Relaxed structures: PbTe

A uniaxial stress strained PbTe along [11-20]. Positive strain is tensile. The atoms and the rest of the lattice relaxed, so that the only stress is the imposed one.

PbTe (P63/mmc), relaxed in LDA (VASP):
{"group": "P6_3/mmc", "cell": {"a": 4.429, "c": 7.813}, "sites": [["Pb", "2a", 0, 0, 0], ["Te", "2c", "1/3", "2/3", 0.25]]}

PbTe (P63/mmc), relaxed in GAM (VASP):
{"group": "P6_3/mmc", "cell": {"a": 4.72, "c": 8.14}, "sites": [["Pb", "2a", 0, 0, 0], ["Te", "2c", "1/3", "2/3", 0.25]]}

PbTe (P63/mmc), relaxed in MS2 (VASP):
{"group": "P6_3/mmc", "cell": {"a": 4.469, "c": 7.858}, "sites": [["Pb", "2a", 0, 0, 0], ["Te", "2c", "1/3", "2/3", 0.25]]}

PbTe (P63/mmc), relaxed in PBEsol0 (our DFT code):
{"group": "P6_3/mmc", "cell": {"a": 4.465, "c": 7.842}, "sites": [["Pb", "2a", 0, 0, 0], ["Te", "2c", "1/3", "2/3", 0.25]]}

PbTe (P63/mmc), -1.6% uniaxial strain along [11-20], relaxed in HSE06 (our DFT code):
{"group": "Cmcm", "cell": {"a": 4.458, "b": 7.888, "c": 7.953}, "sites": [["Pb", "4a", 0, 0, 0], ["Te", "4c", 0, 0.3305, 0.25]]}

PbTe (P63/mmc), -1.6% uniaxial strain along [11-20], relaxed in PBEsol (our DFT code):
{"group": "Cmcm", "cell": {"a": 4.398, "b": 7.776, "c": 7.895}, "sites": [["Pb", "4a", 0, 0, 0], ["Te", "4c", 0, 0.3304, 0.25]]}

PbTe (P63/mmc), -1.6% uniaxial strain along [11-20], relaxed in r2SCAN (our DFT code):
{"group": "Cmcm", "cell": {"a": 4.47, "b": 7.909, "c": 7.966}, "sites": [["Pb", "4a", 0, 0, 0], ["Te", "4c", 0, 0.3305, 0.25]]}

PbTe (P63/mmc), -1.6% uniaxial strain along [11-20], relaxed in LDA (VASP):
{"group": "Cmcm", "cell": {"a": 4.358, "b": 7.722, "c": 7.844}, "sites": [["Pb", "4a", 0, 0, 0], ["Te", "4c", 0, 0.3299, 0.25]]}

PbTe (P63/mmc), -1.6% uniaxial strain along [11-20], relaxed in GAM (VASP):
{"group": "Cmcm", "cell": {"a": 4.644, "b": 8.211, "c": 8.175}, "sites": [["Pb", "4a", 0, 0, 0], ["Te", "4c", 0, 0.3312, 0.25]]}

PbTe (P63/mmc), -1.6% uniaxial strain along [11-20], relaxed in MS2 (VASP):
{"group": "Cmcm", "cell": {"a": 4.397, "b": 7.777, "c": 7.899}, "sites": [["Pb", "4a", 0, 0, 0], ["Te", "4c", 0, 0.3303, 0.25]]}

PbTe (P63/mmc), -1.6% uniaxial strain along [11-20], relaxed in PBEsol0 (our DFT code):
{"group": "Cmcm", "cell": {"a": 4.394, "b": 7.775, "c": 7.878}, "sites": [["Pb", "4a", 0, 0, 0], ["Te", "4c", 0, 0.3303, 0.25]]}

PbTe (P63/mmc), -0.8% uniaxial strain along [11-20], relaxed in HSE06 (our DFT code):
{"group": "Cmcm", "cell": {"a": 4.494, "b": 7.868, "c": 7.935}, "sites": [["Pb", "4a", 0, 0, 0], ["Te", "4c", 0, 0.3319, 0.25]]}

PbTe (P63/mmc), -0.8% uniaxial strain along [11-20], relaxed in PBEsol (our DFT code):
{"group": "Cmcm", "cell": {"a": 4.434, "b": 7.757, "c": 7.876}, "sites": [["Pb", "4a", 0, 0, 0], ["Te", "4c", 0, 0.3319, 0.25]]}

PbTe (P63/mmc), -0.8% uniaxial strain along [11-20], relaxed in r2SCAN (our DFT code):
{"group": "Cmcm", "cell": {"a": 4.507, "b": 7.889, "c": 7.948}, "sites": [["Pb", "4a", 0, 0, 0], ["Te", "4c", 0, 0.3319, 0.25]]}

PbTe (P63/mmc), -0.8% uniaxial strain along [11-20], relaxed in LDA (VASP):
{"group": "Cmcm", "cell": {"a": 4.393, "b": 7.703, "c": 7.824}, "sites": [["Pb", "4a", 0, 0, 0], ["Te", "4c", 0, 0.3315, 0.25]]}

PbTe (P63/mmc), -0.8% uniaxial strain along [11-20], relaxed in GAM (VASP):
{"group": "Cmcm", "cell": {"a": 4.682, "b": 8.193, "c": 8.158}, "sites": [["Pb", "4a", 0, 0, 0], ["Te", "4c", 0, 0.3322, 0.25]]}

PbTe (P63/mmc), -0.8% uniaxial strain along [11-20], relaxed in MS2 (VASP):
{"group": "Cmcm", "cell": {"a": 4.433, "b": 7.759, "c": 7.879}, "sites": [["Pb", "4a", 0, 0, 0], ["Te", "4c", 0, 0.3318, 0.25]]}

PbTe (P63/mmc), -0.8% uniaxial strain along [11-20], relaxed in PBEsol0 (our DFT code):
{"group": "Cmcm", "cell": {"a": 4.43, "b": 7.754, "c": 7.859}, "sites": [["Pb", "4a", 0, 0, 0], ["Te", "4c", 0, 0.3318, 0.25]]}

PbTe (P63/mmc), +0.8% uniaxial strain along [11-20], relaxed in HSE06 (our DFT code):
{"group": "Cmcm", "cell": {"a": 4.567, "b": 7.828, "c": 7.897}, "sites": [["Pb", "4a", 0, 0, 0], ["Te", "4c", 0, 0.3347, 0.75]]}

PbTe (P63/mmc), +0.8% uniaxial strain along [11-20], relaxed in PBEsol (our DFT code):
{"group": "Cmcm", "cell": {"a": 4.506, "b": 7.721, "c": 7.83}, "sites": [["Pb", "4a", 0, 0, 0], ["Te", "4c", 0, 0.3349, 0.75]]}

PbTe (P63/mmc), +0.8% uniaxial strain along [11-20], relaxed in r2SCAN (our DFT code):
{"group": "Cmcm", "cell": {"a": 4.58, "b": 7.849, "c": 7.911}, "sites": [["Pb", "4a", 0, 0, 0], ["Te", "4c", 0, 0.3347, 0.75]]}

PbTe (P63/mmc), +0.8% uniaxial strain along [11-20], relaxed in LDA (VASP):
{"group": "Cmcm", "cell": {"a": 4.464, "b": 7.653, "c": 7.782}, "sites": [["Pb", "4a", 0, 0, 0], ["Te", "4c", 0, 0.3349, 0.75]]}

PbTe (P63/mmc), +0.8% uniaxial strain along [11-20], relaxed in GAM (VASP):
{"group": "Cmcm", "cell": {"a": 4.758, "b": 8.156, "c": 8.122}, "sites": [["Pb", "4a", 0, 0, 0], ["Te", "4c", 0, 0.3345, 0.75]]}

PbTe (P63/mmc), +0.8% uniaxial strain along [11-20], relaxed in MS2 (VASP):
{"group": "Cmcm", "cell": {"a": 4.504, "b": 7.719, "c": 7.838}, "sites": [["Pb", "4a", 0, 0, 0], ["Te", "4c", 0, 0.3349, 0.75]]}

PbTe (P63/mmc), +0.8% uniaxial strain along [11-20], relaxed in PBEsol0 (our DFT code):
{"group": "Cmcm", "cell": {"a": 4.501, "b": 7.712, "c": 7.822}, "sites": [["Pb", "4a", 0, 0, 0], ["Te", "4c", 0, 0.3349, 0.75]]}

PbTe (P63/mmc), +1.6% uniaxial strain along [11-20], relaxed in HSE06 (our DFT code):
{"group": "Cmcm", "cell": {"a": 4.603, "b": 7.808, "c": 7.879}, "sites": [["Pb", "4a", 0, 0, 0], ["Te", "4c", 0, 0.3361, 0.75]]}

PbTe (P63/mmc), +1.6% uniaxial strain along [11-20], relaxed in PBEsol (our DFT code):
{"group": "Cmcm", "cell": {"a": 4.541, "b": 7.699, "c": 7.803}, "sites": [["Pb", "4a", 0, 0, 0], ["Te", "4c", 0, 0.3365, 0.75]]}

PbTe (P63/mmc), +1.6% uniaxial strain along [11-20], relaxed in r2SCAN (our DFT code):
{"group": "Cmcm", "cell": {"a": 4.616, "b": 7.829, "c": 7.892}, "sites": [["Pb", "4a", 0, 0, 0], ["Te", "4c", 0, 0.3361, 0.75]]}

PbTe (P63/mmc), +1.6% uniaxial strain along [11-20], relaxed in LDA (VASP):
{"group": "Cmcm", "cell": {"a": 4.5, "b": 7.632, "c": 7.76}, "sites": [["Pb", "4a", 0, 0, 0], ["Te", "4c", 0, 0.3365, 0.75]]}

PbTe (P63/mmc), +1.6% uniaxial strain along [11-20], relaxed in GAM (VASP):
{"group": "Cmcm", "cell": {"a": 4.795, "b": 8.137, "c": 8.104}, "sites": [["Pb", "4a", 0, 0, 0], ["Te", "4c", 0, 0.3355, 0.75]]}

PbTe (P63/mmc), +1.6% uniaxial strain along [11-20], relaxed in MS2 (VASP):
{"group": "Cmcm", "cell": {"a": 4.54, "b": 7.696, "c": 7.818}, "sites": [["Pb", "4a", 0, 0, 0], ["Te", "4c", 0, 0.3365, 0.75]]}

PbTe (P63/mmc), +1.6% uniaxial strain along [11-20], relaxed in PBEsol0 (our DFT code):
{"group": "Cmcm", "cell": {"a": 4.537, "b": 7.691, "c": 7.803}, "sites": [["Pb", "4a", 0, 0, 0], ["Te", "4c", 0, 0.3364, 0.75]]}

PbTe (P63/mmc), +1.6% uniaxial strain along [11-20], other dimensions held, relaxed in HSE06 (our DFT code):
{"group": "Cmcm", "cell": {"a": 4.603, "b": 7.847, "c": 7.917}, "sites": [["Pb", "4a", 0, 0, 0], ["Te", "4c", 0, 0.3354, 0.75]]}

PbTe (P63/mmc), +1.6% uniaxial strain along [11-20], other dimensions held, relaxed in PBEsol (our DFT code):
{"group": "Cmcm", "cell": {"a": 4.541, "b": 7.742, "c": 7.851}, "sites": [["Pb", "4a", 0, 0, 0], ["Te", "4c", 0, 0.3356, 0.75]]}

PbTe (P63/mmc), +1.6% uniaxial strain along [11-20], other dimensions held, relaxed in r2SCAN (our DFT code):
{"group": "Cmcm", "cell": {"a": 4.616, "b": 7.869, "c": 7.929}, "sites": [["Pb", "4a", 0, 0, 0], ["Te", "4c", 0, 0.3354, 0.75]]}

PbTe (P63/mmc), +1.6% uniaxial strain along [11-20], other dimensions held, relaxed in LDA (VASP):
{"group": "Cmcm", "cell": {"a": 4.5, "b": 7.671, "c": 7.812}, "sites": [["Pb", "4a", 0, 0, 0], ["Te", "4c", 0, 0.3357, 0.75]]}

PbTe (P63/mmc), +1.6% uniaxial strain along [11-20], other dimensions held, relaxed in GAM (VASP):
{"group": "Cmcm", "cell": {"a": 4.795, "b": 8.175, "c": 8.139}, "sites": [["Pb", "4a", 0, 0, 0], ["Te", "4c", 0, 0.335, 0.75]]}

PbTe (P63/mmc), +1.6% uniaxial strain along [11-20], other dimensions held, relaxed in MS2 (VASP):
{"group": "Cmcm", "cell": {"a": 4.54, "b": 7.74, "c": 7.858}, "sites": [["Pb", "4a", 0, 0, 0], ["Te", "4c", 0, 0.3356, 0.75]]}

PbTe (P63/mmc), +1.6% uniaxial strain along [11-20], other dimensions held, relaxed in PBEsol0 (our DFT code):
{"group": "Cmcm", "cell": {"a": 4.537, "b": 7.734, "c": 7.84}, "sites": [["Pb", "4a", 0, 0, 0], ["Te", "4c", 0, 0.3355, 0.75]]}
